Relaxed structures: SnZnSSe

Biaxial strain was applied to SnZnSSe in the (0001) plane. Positive strain is tensile. Indices refer to the conventional cell of the ordered crystal (P3m1). The atoms and the rest of the lattice relaxed, so that the only stress is the imposed one.

SnZnSSe (P3m1), relaxed in r2SCAN+rVV10 (VASP):
{"group": "P3m1", "cell": {"a": 3.858, "c": 15.874}, "sites": [["S", "1a", 0, 0, 0.1349], ["S", "1c", "2/3", "1/3", 0.6358], ["Se", "1a", 0, 0, 0.8295], ["Se", "1c", "2/3", "1/3", 0.3304], ["Sn", "1b", "1/3", "2/3", 0.4262], ["Sn", "1c", "2/3", "1/3", 0.9254], ["Zn", "1b", "1/3", "2/3", 0.6093], ["Zn", "1c", "2/3", "1/3", 0.1084]]}

SnZnSSe (P3m1), relaxed in rev-vdW-DF2 (VASP):
{"group": "P3m1", "cell": {"a": 3.886, "c": 15.893}, "sites": [["S", "1a", 0, 0, 0.1367], ["S", "1c", "2/3", "1/3", 0.6374], ["Se", "1a", 0, 0, 0.8278], ["Se", "1c", "2/3", "1/3", 0.3286], ["Sn", "1b", "1/3", "2/3", 0.4256], ["Sn", "1c", "2/3", "1/3", 0.925], ["Zn", "1b", "1/3", "2/3", 0.6097], ["Zn", "1c", "2/3", "1/3", 0.1092]]}

SnZnSSe (P3m1), +1% biaxial strain in the (0001) plane, relaxed in r2SCAN+rVV10 (VASP):
{"group": "P3m1", "cell": {"a": 3.896, "c": 15.765}, "sites": [["S", "1a", 0, 0, 0.1341], ["S", "1c", "2/3", "1/3", 0.6338], ["Se", "1a", 0, 0, 0.8298], ["Se", "1c", "2/3", "1/3", 0.3296], ["Sn", "1b", "1/3", "2/3", 0.4251], ["Sn", "1c", "2/3", "1/3", 0.9256], ["Zn", "1b", "1/3", "2/3", 0.6104], ["Zn", "1c", "2/3", "1/3", 0.1116]]}

SnZnSSe (P3m1), +1% biaxial strain in the (0001) plane, relaxed in rev-vdW-DF2 (VASP):
{"group": "P3m1", "cell": {"a": 3.925, "c": 15.778}, "sites": [["S", "1a", 0, 0, 0.1355], ["S", "1c", "2/3", "1/3", 0.6358], ["Se", "1a", 0, 0, 0.8281], ["Se", "1c", "2/3", "1/3", 0.3283], ["Sn", "1b", "1/3", "2/3", 0.4249], ["Sn", "1c", "2/3", "1/3", 0.925], ["Zn", "1b", "1/3", "2/3", 0.611], ["Zn", "1c", "2/3", "1/3", 0.1113]]}

SnZnSSe (P3m1), +2% biaxial strain in the (0001) plane, relaxed in r2SCAN+rVV10 (VASP):
{"group": "P3m1", "cell": {"a": 3.935, "c": 15.628}, "sites": [["S", "1a", 0, 0, 0.1325], ["S", "1c", "2/3", "1/3", 0.6328], ["Se", "1a", 0, 0, 0.8295], ["Se", "1c", "2/3", "1/3", 0.3293], ["Sn", "1b", "1/3", "2/3", 0.4247], ["Sn", "1c", "2/3", "1/3", 0.9251], ["Zn", "1b", "1/3", "2/3", 0.6129], ["Zn", "1c", "2/3", "1/3", 0.1132]]}

SnZnSSe (P3m1), +2% biaxial strain in the (0001) plane, relaxed in rev-vdW-DF2 (VASP):
{"group": "P3m1", "cell": {"a": 3.964, "c": 15.635}, "sites": [["S", "1a", 0, 0, 0.1343], ["S", "1c", "2/3", "1/3", 0.6342], ["Se", "1a", 0, 0, 0.8283], ["Se", "1c", "2/3", "1/3", 0.3277], ["Sn", "1b", "1/3", "2/3", 0.4241], ["Sn", "1c", "2/3", "1/3", 0.925], ["Zn", "1b", "1/3", "2/3", 0.6126], ["Zn", "1c", "2/3", "1/3", 0.1139]]}

SnZnSSe (P3m1), +3% biaxial strain in the (0001) plane, relaxed in r2SCAN+rVV10 (VASP):
{"group": "P3m1", "cell": {"a": 3.973, "c": 15.493}, "sites": [["S", "1a", 0, 0, 0.1321], ["S", "1c", "2/3", "1/3", 0.6306], ["Se", "1a", 0, 0, 0.8304], ["Se", "1c", "2/3", "1/3", 0.3285], ["Sn", "1b", "1/3", "2/3", 0.4236], ["Sn", "1c", "2/3", "1/3", 0.9258], ["Zn", "1b", "1/3", "2/3", 0.6126], ["Zn", "1c", "2/3", "1/3", 0.1162]]}

SnZnSSe (P3m1), +3% biaxial strain in the (0001) plane, relaxed in rev-vdW-DF2 (VASP):
{"group": "P3m1", "cell": {"a": 4.003, "c": 15.481}, "sites": [["S", "1a", 0, 0, 0.1328], ["S", "1c", "2/3", "1/3", 0.6325], ["Se", "1a", 0, 0, 0.8284], ["Se", "1c", "2/3", "1/3", 0.3268], ["Sn", "1b", "1/3", "2/3", 0.4232], ["Sn", "1c", "2/3", "1/3", 0.9251], ["Zn", "1b", "1/3", "2/3", 0.6144], ["Zn", "1c", "2/3", "1/3", 0.1169]]}

SnZnSSe (P3m1), +3% biaxial strain in the (0001) plane, other dimensions held, relaxed in r2SCAN+rVV10 (VASP):
{"group": "P3m1", "cell": {"a": 3.973, "c": 15.878}, "sites": [["S", "1a", 0, 0, 0.1307], ["S", "1c", "2/3", "1/3", 0.6289], ["Se", "1a", 0, 0, 0.8326], ["Se", "1c", "2/3", "1/3", 0.3305], ["Sn", "1b", "1/3", "2/3", 0.4238], ["Sn", "1c", "2/3", "1/3", 0.9262], ["Zn", "1b", "1/3", "2/3", 0.6119], ["Zn", "1c", "2/3", "1/3", 0.1153]]}

SnZnSSe (P3m1), +3% biaxial strain in the (0001) plane, other dimensions held, relaxed in rev-vdW-DF2 (VASP):
{"group": "P3m1", "cell": {"a": 4.003, "c": 15.892}, "sites": [["S", "1a", 0, 0, 0.1318], ["S", "1c", "2/3", "1/3", 0.6302], ["Se", "1a", 0, 0, 0.8312], ["Se", "1c", "2/3", "1/3", 0.3287], ["Sn", "1b", "1/3", "2/3", 0.4231], ["Sn", "1c", "2/3", "1/3", 0.9259], ["Zn", "1b", "1/3", "2/3", 0.6127], ["Zn", "1c", "2/3", "1/3", 0.1165]]}
